Relaxed structures: PtPd2

In PtPd2, one Pt atom in 9 was replaced by Co, Cu or Ga. All runs used one cell of 27 atoms, in which the atoms and the lattice relaxed.

Co substituting for Pt in PtPd2 (P-3m1), 1 in 9, spin-polarized, relaxed in PBEsol (VASP):
{"group": "R-3m", "cell": {"a": 8.218, "c": 20.13}, "sites": [["Co", "3a", 0, 0, 0], ["Pd", "18h", 0.1096, 0.2193, 0.8896], ["Pd", "18h", 0.1108, 0.5554, 0.2217], ["Pd", "18h", 0.111, 0.5555, 0.8885], ["Pt", "6c", 0, 0, 0.3335], ["Pt", "18f", 0, 0.3288, 0]]}

Cu substituting for Pt in PtPd2 (P-3m1), 1 in 9, relaxed in PBEsol (VASP):
{"group": "R-3m", "cell": {"a": 8.22, "c": 20.133}, "sites": [["Cu", "3b", 0, 0, 0.5], ["Pd", "18h", 0.1099, 0.2198, 0.3895], ["Pd", "18h", 0.1106, 0.5553, 0.7218], ["Pd", "18h", 0.1111, 0.5555, 0.3884], ["Pt", "6c", 0, 0, 0.1666], ["Pt", "18g", 0, 0.3298, 0.5]]}

Ga substituting for Pt in PtPd2 (P-3m1), 1 in 9, relaxed in PBEsol (VASP):
{"group": "R-3m", "cell": {"a": 8.24, "c": 20.13}, "sites": [["Ga", "3b", 0, 0, 0.5], ["Pd", "18h", 0.11, 0.2199, 0.3895], ["Pd", "18h", 0.1109, 0.5555, 0.7217], ["Pd", "18h", 0.1111, 0.2221, 0.7216], ["Pt", "6c", 0, 0, 0.1666], ["Pt", "18g", 0, 0.331, 0.5]]}
